Orthorhombic Zr3GeN from first principles

The starting structure is a calculated one from the Alexandria database (agm002291803).

We optimised the atoms and lattice with plane-wave r2SCAN, keeping the symmetry. For comparison we relaxed it with the hybrid HSE06, PBEsol and the machine-learned potential PET-OMAD-S.

Computing times, on virtual CPUs of a shared AMD EPYC server
Method | k-points | One run
r2SCAN | 9×9×4 | 67 s on 1 CPU
PBEsol | 9×9×4 | 47 s on 1 CPU
r2SCAN+D3(BJ) | 9×9×4 | 51 s on 1 CPU
HSE06 | 9×9×4 | 66 s on 8 CPUs
PET-OMAD-S | n/a | under 1 s on 1 CPU
One run is the wall time to compute the 10-atom cell from scratch, at fixed geometry with those k-points, plus any analysis of its bands, orbitals and charges, which differs between methods.

HSE06 tends to make a metal's bands too wide and its moments too large, so a GGA is often nearer to measurement. The density of states is a broadened average over interpolated bands, and can be 20% or more from the value at the Fermi level itself.

data_Zr3GeN
_symmetry_space_group_name_H-M 'Cmcm'
_symmetry_Int_Tables_number 63
_cell_length_a 3.495
_cell_length_b 11.181
_cell_length_c 8.643
_cell_angle_alpha 90
_cell_angle_beta 90
_cell_angle_gamma 90
loop_
_atom_site_label
_atom_site_fract_x
_atom_site_fract_y
_atom_site_fract_z
N1 0 0 0
Ge1 0 0.2528 0.25
Zr1 0 0.0579 0.75
Zr2 0 0.6296 0.0519

At 0 K, PBEsol finds no imaginary vibration at the zone centre.

Property | r2SCAN | HSE06 | PBEsol | PET-OMAD-S
Formation energy (eV/atom) | −1.312 | −1.295 | −1.307 | −1.319
Volume per atom (Å³) | 16.89 | 16.69 | 16.46 | 16.42
Bulk modulus (GPa) | 166 | 171 | 169 | 145
Density of states at E_F (states/eV per atom) | 0.43 | 0.36 | 0.44 | n/a
Shear modulus (GPa) | 98 | 103 | 96 | 88
Debye temperature from elasticity (K) | 479 | 490 | 474 | 453
Highest phonon at Γ (cm⁻¹) | n/a | 555 | 559 | 526

It has no band gap in r2SCAN, and the states at the Fermi level are mainly Zr d. It has none in HSE06 either.